Relaxed structures: Al3B2Sb5

Biaxial strain was applied to Al3B2Sb5 in the (001) plane. Positive strain is tensile. Indices refer to the conventional cell of the ordered crystal (I-4m2). The atoms and the rest of the lattice relaxed, so that the only stress is the imposed one.

Al3B2Sb5 (I-4m2), -1.5% biaxial strain in the (001) plane, relaxed in HSE06 (VASP):
{"group": "I-4m2", "cell": {"a": 3.999, "c": 29.939}, "sites": [["Al", "2b", 0, 0, 0.5], ["Al", "4e", 0, 0, 0.1107], ["B", "4e", 0, 0, 0.2913], ["Sb", "2d", 0, 0.5, 0.75], ["Sb", "4f", 0, 0.5, 0.1668], ["Sb", "4f", 0, 0.5, 0.5554]]}

Al3B2Sb5 (I-4m2), -1.5% biaxial strain in the (001) plane, relaxed in PBEsol (VASP):
{"group": "I-4m2", "cell": {"a": 4.001, "c": 29.933}, "sites": [["Al", "2b", 0, 0, 0.5], ["Al", "4e", 0, 0, 0.111], ["B", "4e", 0, 0, 0.291], ["Sb", "2d", 0, 0.5, 0.75], ["Sb", "4f", 0, 0.5, 0.1673], ["Sb", "4f", 0, 0.5, 0.5556]]}

Al3B2Sb5 (I-4m2), -1.5% biaxial strain in the (001) plane, relaxed in r2SCAN (VASP):
{"group": "I-4m2", "cell": {"a": 4.022, "c": 29.978}, "sites": [["Al", "2a", 0, 0, 0], ["Al", "4e", 0, 0, 0.3895], ["B", "4e", 0, 0, 0.2086], ["Sb", "2c", 0, 0.5, 0.25], ["Sb", "4f", 0, 0.5, 0.0553], ["Sb", "4f", 0, 0.5, 0.6664]]}

Al3B2Sb5 (I-4m2), -3% biaxial strain in the (001) plane, relaxed in HSE06 (VASP):
{"group": "I-4m2", "cell": {"a": 3.938, "c": 30.269}, "sites": [["Al", "2a", 0, 0, 0], ["Al", "4e", 0, 0, 0.3892], ["B", "4e", 0, 0, 0.2087], ["Sb", "2c", 0, 0.5, 0.25], ["Sb", "4f", 0, 0.5, 0.0554], ["Sb", "4f", 0, 0.5, 0.6669]]}

Al3B2Sb5 (I-4m2), -3% biaxial strain in the (001) plane, relaxed in PBEsol (VASP):
{"group": "I-4m2", "cell": {"a": 3.94, "c": 30.295}, "sites": [["Al", "2b", 0, 0, 0.5], ["Al", "4e", 0, 0, 0.111], ["B", "4e", 0, 0, 0.2911], ["Sb", "2d", 0, 0.5, 0.75], ["Sb", "4f", 0, 0.5, 0.1673], ["Sb", "4f", 0, 0.5, 0.5556]]}

Al3B2Sb5 (I-4m2), -3% biaxial strain in the (001) plane, relaxed in r2SCAN (VASP):
{"group": "I-4m2", "cell": {"a": 3.961, "c": 30.314}, "sites": [["Al", "2b", 0, 0, 0.5], ["Al", "4e", 0, 0, 0.1105], ["B", "4e", 0, 0, 0.2914], ["Sb", "2d", 0, 0.5, 0.75], ["Sb", "4f", 0, 0.5, 0.1665], ["Sb", "4f", 0, 0.5, 0.5553]]}

Al3B2Sb5 (I-4m2), -4.5% biaxial strain in the (001) plane, relaxed in HSE06 (VASP):
{"group": "I-4m2", "cell": {"a": 3.877, "c": 30.596}, "sites": [["Al", "2a", 0, 0, 0], ["Al", "4e", 0, 0, 0.3892], ["B", "4e", 0, 0, 0.2087], ["Sb", "2c", 0, 0.5, 0.25], ["Sb", "4f", 0, 0.5, 0.0554], ["Sb", "4f", 0, 0.5, 0.667]]}

Al3B2Sb5 (I-4m2), -4.5% biaxial strain in the (001) plane, relaxed in PBEsol (VASP):
{"group": "I-4m2", "cell": {"a": 3.879, "c": 30.653}, "sites": [["Al", "2a", 0, 0, 0], ["Al", "4e", 0, 0, 0.389], ["B", "4e", 0, 0, 0.2089], ["Sb", "2c", 0, 0.5, 0.25], ["Sb", "4f", 0, 0.5, 0.0556], ["Sb", "4f", 0, 0.5, 0.6674]]}

Al3B2Sb5 (I-4m2), -4.5% biaxial strain in the (001) plane, relaxed in r2SCAN (VASP):
{"group": "I-4m2", "cell": {"a": 3.899, "c": 30.642}, "sites": [["Al", "2b", 0, 0, 0.5], ["Al", "4e", 0, 0, 0.1106], ["B", "4e", 0, 0, 0.2914], ["Sb", "2d", 0, 0.5, 0.75], ["Sb", "4f", 0, 0.5, 0.1666], ["Sb", "4f", 0, 0.5, 0.5553]]}

Al3B2Sb5 (I-4m2), -4.5% biaxial strain in the (001) plane, other dimensions held, relaxed in HSE06 (VASP):
{"group": "I-4m2", "cell": {"a": 3.877, "c": 29.598}, "sites": [["Al", "2a", 0, 0, 0], ["Al", "4e", 0, 0, 0.3891], ["B", "4e", 0, 0, 0.2088], ["Sb", "2c", 0, 0.5, 0.25], ["Sb", "4f", 0, 0.5, 0.0555], ["Sb", "4f", 0, 0.5, 0.6672]]}

Al3B2Sb5 (I-4m2), -4.5% biaxial strain in the (001) plane, other dimensions held, relaxed in PBEsol (VASP):
{"group": "I-4m2", "cell": {"a": 3.879, "c": 29.559}, "sites": [["Al", "2b", 0, 0, 0.5], ["Al", "4e", 0, 0, 0.1112], ["B", "4e", 0, 0, 0.2909], ["Sb", "2d", 0, 0.5, 0.75], ["Sb", "4f", 0, 0.5, 0.1676], ["Sb", "4f", 0, 0.5, 0.5556]]}

Al3B2Sb5 (I-4m2), -4.5% biaxial strain in the (001) plane, other dimensions held, relaxed in r2SCAN (VASP):
{"group": "I-4m2", "cell": {"a": 3.899, "c": 29.635}, "sites": [["Al", "2a", 0, 0, 0], ["Al", "4e", 0, 0, 0.3893], ["B", "4e", 0, 0, 0.2088], ["Sb", "2c", 0, 0.5, 0.25], ["Sb", "4f", 0, 0.5, 0.0554], ["Sb", "4f", 0, 0.5, 0.6668]]}
